Relaxed structures: BaPbHf2O6

Shear strain was applied to BaPbHf2O6 between [110] and [001]. The strain is the decrease of the right angle between them, in hundredths of a radian. Only the atoms relaxed in the strained cells.

BaPbHf2O6 (P4/mmm), +2.25% shear strain between [110] and [001], relaxed in PBEsol (VASP):
{"group": "C2/m", "cell": {"a": 5.837, "b": 5.837, "c": 8.251, "beta": 91.29}, "sites": [["Ba", "2a", 0, 0, 0], ["Hf", "4i", 0.0021, 0.5, 0.2522], ["O", "2b", 0, 0.5, 0], ["O", "2d", 0, 0.5, 0.5], ["O", "8j", 0.2473, 0.2491, 0.7494], ["Pb", "2c", 0, 0, 0.5]]}

BaPbHf2O6 (P4/mmm), +4.5% shear strain between [110] and [001], relaxed in PBEsol (VASP):
{"group": "C2/m", "cell": {"a": 5.839, "b": 5.837, "c": 8.253, "beta": 92.58}, "sites": [["Ba", "2a", 0, 0, 0], ["Hf", "4i", 0.004, 0.5, 0.2522], ["O", "2b", 0, 0.5, 0], ["O", "2d", 0, 0.5, 0.5], ["O", "8j", 0.2447, 0.2482, 0.7495], ["Pb", "2c", 0, 0, 0.5]]}

BaPbHf2O6 (P4/mmm), +6.75% shear strain between [110] and [001], relaxed in PBEsol (VASP):
{"group": "C2/m", "cell": {"a": 5.84, "b": 5.837, "c": 8.255, "beta": 93.87}, "sites": [["Ba", "2a", 0, 0, 0], ["Hf", "4i", 0.006, 0.5, 0.2521], ["O", "2b", 0, 0.5, 0], ["O", "2d", 0, 0.5, 0.5], ["O", "8j", 0.2422, 0.2474, 0.7498], ["Pb", "2c", 0, 0, 0.5]]}
